Relaxed structures: VTaNbC3

Films of VTaNbC3 with (010) faces were cut to different thicknesses. Each has the bulk's composition, and bare surfaces. Indices refer to the conventional cell of the ordered crystal (Imm2). The in-plane lattice was held at the bulk's, and all atoms relaxed.

The (010) surface of VTaNbC3 (Imm2), 4.4 Å film, relaxed in PBEsol (VASP):
12
Lattice="9.2183 0 0 0 3.0793 0 0 0 15.1839" pbc="T T F"
C 6.161 0 6.407
C 0.074 0 6.526
C 2.984 0 6.537
Nb 4.58 1.54 6.539
Ta 7.721 1.54 6.559
V 1.525 1.54 6.732
V 6.134 0 8.452
Ta 3.112 0 8.625
Nb 9.189 0 8.645
C 7.594 1.54 8.647
C 4.683 1.54 8.657
C 1.552 1.54 8.777

The (010) surface of VTaNbC3 (Imm2), 6.6 Å film, relaxed in PBEsol (VASP):
18
Lattice="9.2183 0 0 0 3.0793 0 0 0 17.3677" pbc="T T F"
C 0.061 0 6.43
C 2.994 0 6.447
C 6.158 0 6.452
Nb 4.587 1.54 6.62
Ta 7.71 1.54 6.626
V 1.536 1.54 6.715
Nb 0.026 0 8.684
Ta 3.067 0 8.684
V 6.125 0 8.684
C 1.55 1.54 8.684
C 4.657 1.54 8.684
C 7.62 1.54 8.684
V 1.536 1.54 10.652
Nb 4.587 1.54 10.747
Ta 7.71 1.54 10.742
C 0.061 0 10.937
C 2.994 0 10.921
C 6.158 0 10.915

The (010) surface of VTaNbC3 (Imm2), 8.7 Å film, relaxed in PBEsol (VASP):
24
Lattice="9.2183 0 0 0 3.0793 0 0 0 19.5516" pbc="T T F"
C 0.066 0 6.479
C 2.989 0 6.479
C 6.158 0 6.451
Nb 4.576 1.54 6.593
Ta 7.715 1.54 6.609
V 1.536 1.54 6.738
C 4.659 1.54 8.617
C 7.621 1.54 8.632
Ta 3.063 0 8.737
C 1.551 1.54 8.701
Nb 0.033 0 8.755
V 6.126 0 8.761
V 1.516 1.54 10.791
Nb 4.643 1.54 10.796
Ta 7.672 1.54 10.815
C 0.05 0 10.935
C 3.012 0 10.92
C 6.16 0 10.85
V 6.145 0 12.814
Ta 3.106 0 12.943
Nb 9.185 0 12.959
C 1.549 1.54 13.1
C 4.675 1.54 13.073
C 7.598 1.54 13.073
